Relaxed structures: AcZn2PN4

One point defect at a time was put into AcZn2PN4: P vacancy; Zn vacancy; P-on-Zn antisite. The perfect cell has 32 atoms. Its lattice was held, and the atoms relaxed.

AcZn2PN4 (I-42m), relaxed in r2SCAN+D4:
{"group": "I-42m", "cell": {"a": 5.295, "c": 7.054}, "sites": [["Ac", "2a", 0, 0, 0], ["N", "8i", 0.1813, 0.1813, 0.3642], ["P", "2b", 0, 0, 0.5], ["Zn", "4d", 0, 0.5, 0.25]]}

A neutral P vacancy in AcZn2PN4 (I-42m), 32-atom cell, spin-polarized, relaxed in r2SCAN:
{"group": "I-4m2", "cell": {"a": 7.504, "c": 14.183}, "sites": [["Ac", "4e", 0, 0, 0.2543], ["Ac", "4f", 0, 0.5, 0.0005], ["N", "8i", 0, 0.1805, 0.0677], ["N", "8i", 0, 0.2078, 0.5878], ["N", "8i", 0, 0.3173, 0.8162], ["N", "8i", 0, 0.321, 0.3182], ["P", "2a", 0, 0, 0], ["P", "2c", 0, 0.5, 0.25], ["P", "2d", 0, 0.5, 0.75], ["Zn", "16j", 0.246, 0.249, 0.1252]]}

A neutral P vacancy in AcZn2PN4 (I-42m), 32-atom cell, spin-polarized, relaxed in PBEsol:
{"group": "I-4m2", "cell": {"a": 7.483, "c": 14.033}, "sites": [["Ac", "4e", 0, 0, 0.2559], ["Ac", "4f", 0, 0.5, 0.5038], ["N", "8i", 0, 0.1823, 0.0681], ["N", "8i", 0, 0.2016, 0.584], ["N", "8i", 0, 0.3156, 0.8169], ["N", "8i", 0, 0.3201, 0.3189], ["P", "2a", 0, 0, 0], ["P", "2c", 0, 0.5, 0.25], ["P", "2d", 0, 0.5, 0.75], ["Zn", "16j", 0.2467, 0.2512, 0.124]]}

A neutral P vacancy in AcZn2PN4 (I-42m), 32-atom cell, spin-polarized, relaxed in r2SCAN+D4:
{"group": "I-4m2", "cell": {"a": 7.488, "c": 14.108}, "sites": [["Ac", "4e", 0, 0, 0.254], ["Ac", "4f", 0, 0.5, 0.0004], ["N", "8i", 0, 0.1807, 0.0679], ["N", "8i", 0, 0.2069, 0.5871], ["N", "8i", 0, 0.3172, 0.8166], ["N", "8i", 0, 0.3208, 0.3183], ["P", "2a", 0, 0, 0], ["P", "2c", 0, 0.5, 0.25], ["P", "2d", 0, 0.5, 0.75], ["Zn", "16j", 0.2462, 0.2494, 0.125]]}

A neutral Zn vacancy in AcZn2PN4 (I-42m), 32-atom cell, spin-polarized, relaxed in r2SCAN:
{"group": "I-4", "cell": {"a": 7.504, "c": 14.183}, "sites": [["Ac", "8g", 0.2306, 0.7321, 0.6337], ["N", "8g", 0.0579, 0.256, 0.0543], ["N", "8g", 0.0645, 0.7459, 0.3106], ["N", "8g", 0.0786, 0.7737, 0.8098], ["N", "8g", 0.079, 0.2477, 0.556], ["P", "8g", 0.2381, 0.2537, 0.1225], ["Zn", "2a", 0, 0, 0], ["Zn", "2b", 0, 0, 0.5], ["Zn", "2c", 0, 0.5, 0.25], ["Zn", "4e", 0, 0, 0.2494], ["Zn", "4f", 0, 0.5, 0.008]]}

A neutral Zn vacancy in AcZn2PN4 (I-42m), 32-atom cell, spin-polarized, relaxed in PBEsol:
{"group": "I-4", "cell": {"a": 7.483, "c": 14.033}, "sites": [["Ac", "8g", 0.2318, 0.7327, 0.6333], ["N", "8g", 0.057, 0.2554, 0.054], ["N", "8g", 0.0635, 0.7461, 0.3101], ["N", "8g", 0.0771, 0.7722, 0.8087], ["N", "8g", 0.0774, 0.2482, 0.5553], ["P", "8g", 0.2387, 0.2531, 0.1226], ["Zn", "2a", 0, 0, 0], ["Zn", "2b", 0, 0, 0.5], ["Zn", "2c", 0, 0.5, 0.25], ["Zn", "4e", 0, 0, 0.2498], ["Zn", "4f", 0, 0.5, 0.0075]]}

A neutral Zn vacancy in AcZn2PN4 (I-42m), 32-atom cell, spin-polarized, relaxed in r2SCAN+D4:
{"group": "I-4", "cell": {"a": 7.488, "c": 14.108}, "sites": [["Ac", "8g", 0.2306, 0.7319, 0.6335], ["N", "8g", 0.0576, 0.2558, 0.0543], ["N", "8g", 0.0642, 0.746, 0.3106], ["N", "8g", 0.0784, 0.7733, 0.8095], ["N", "8g", 0.079, 0.2479, 0.5556], ["P", "8g", 0.2383, 0.2536, 0.1225], ["Zn", "2a", 0, 0, 0], ["Zn", "2b", 0, 0, 0.5], ["Zn", "2c", 0, 0.5, 0.25], ["Zn", "4e", 0, 0, 0.2497], ["Zn", "4f", 0, 0.5, 0.0081]]}

A neutral P-on-Zn antisite in AcZn2PN4 (I-42m), 32-atom cell, spin-polarized, relaxed in r2SCAN:
32
Lattice="5.3063 -5.3063 0 5.3063 5.3063 0 0 5.3063 7.0915" pbc="T T T"
P 2.632 2.623 0.001
P 7.892 2.761 0.058
Ac 5.389 5.318 0.163
N 7.002 -1.709 0.932
N 3.653 1.684 0.882
N 8.862 1.722 0.942
N 7.056 3.707 1.141
Zn 7.908 0.045 1.741
Zn 5.28 2.657 1.749
Zn 5.271 -2.626 1.774
Zn 2.777 0.025 1.758
N 4.218 4.402 2.447
N 4.376 -0.972 2.576
N 6.181 1.026 2.612
N 6.255 6.245 2.63
P 5.36 -0.067 3.505
Ac 7.873 2.715 3.537
P 5.199 5.25 3.499
Ac 2.688 2.59 3.6
N 5.931 4.089 4.377
N 1.06 4.322 4.392
N 4.31 6.275 4.466
N 4.356 0.718 4.697
Zn 5.292 8.013 5.213
Zn 2.677 5.312 5.298
Zn 5.228 2.589 5.433
P 8.362 5.106 5.414
N 6.994 1.694 6.116
N 8.973 3.591 6.051
N 3.598 3.658 6.188
N 6.782 7.336 6.234
Ac 5.481 5.349 6.868

A neutral P-on-Zn antisite in AcZn2PN4 (I-42m), 32-atom cell, spin-polarized, relaxed in PBEsol:
32
Lattice="5.2911 -5.2911 0 5.2911 5.2911 0 0 5.2911 7.0164" pbc="T T T"
P 2.588 -2.546 0.04
P 2.628 2.611 0
Ac 5.36 5.301 0.139
N 6.976 -1.699 0.931
N 3.648 1.669 0.886
N 8.848 1.711 0.938
N 7.013 3.681 1.111
Zn 5.259 -2.62 1.748
Zn 2.747 0.02 1.741
Zn 7.889 0.039 1.721
Zn 5.261 2.66 1.744
N 4.209 4.376 2.43
N 4.348 -0.973 2.54
N 6.166 1.031 2.579
N 6.245 6.233 2.583
P 5.327 -0.057 3.476
Ac 7.863 2.702 3.501
P 5.197 5.241 3.465
Ac 2.671 2.583 3.562
N 5.956 4.093 4.348
N 1.048 4.315 4.367
N 4.3 6.266 4.427
N 4.313 0.733 4.656
Zn 2.672 5.297 5.244
Zn 5.277 7.989 5.16
Zn 5.219 2.588 5.374
P 8.295 5.104 5.399
N 6.967 1.677 6.045
N 8.949 3.567 5.976
N 3.611 3.664 6.122
N 6.812 7.282 6.094
Ac 5.462 5.346 6.819

A neutral P-on-Zn antisite in AcZn2PN4 (I-42m), 32-atom cell, spin-polarized, relaxed in r2SCAN+D4:
32
Lattice="5.2949 -5.2949 0 5.2949 5.2949 0 0 5.2949 7.0538" pbc="T T T"
P 2.627 2.617 0.001
P 7.876 2.755 0.057
Ac 5.378 5.301 0.155
N 6.987 -1.706 0.934
N 3.647 1.68 0.879
N 8.846 1.716 0.937
N 7.04 3.697 1.138
Zn 7.892 0.045 1.731
Zn 5.27 2.653 1.74
Zn 5.261 -2.624 1.764
Zn 2.769 0.026 1.752
N 4.211 4.391 2.432
N 4.366 -0.971 2.558
N 6.169 1.025 2.594
N 6.245 6.233 2.613
P 5.347 -0.065 3.486
Ac 7.858 2.708 3.518
P 5.191 5.239 3.481
Ac 2.683 2.586 3.58
N 5.922 4.081 4.357
N 1.056 4.315 4.375
N 4.301 6.263 4.444
N 4.342 0.721 4.672
Zn 5.278 7.993 5.181
Zn 2.672 5.302 5.271
Zn 5.216 2.582 5.406
P 8.335 5.1 5.388
N 8.95 3.584 6.015
N 6.977 1.689 6.082
N 3.592 3.652 6.154
N 6.769 7.319 6.195
Ac 5.468 5.338 6.839
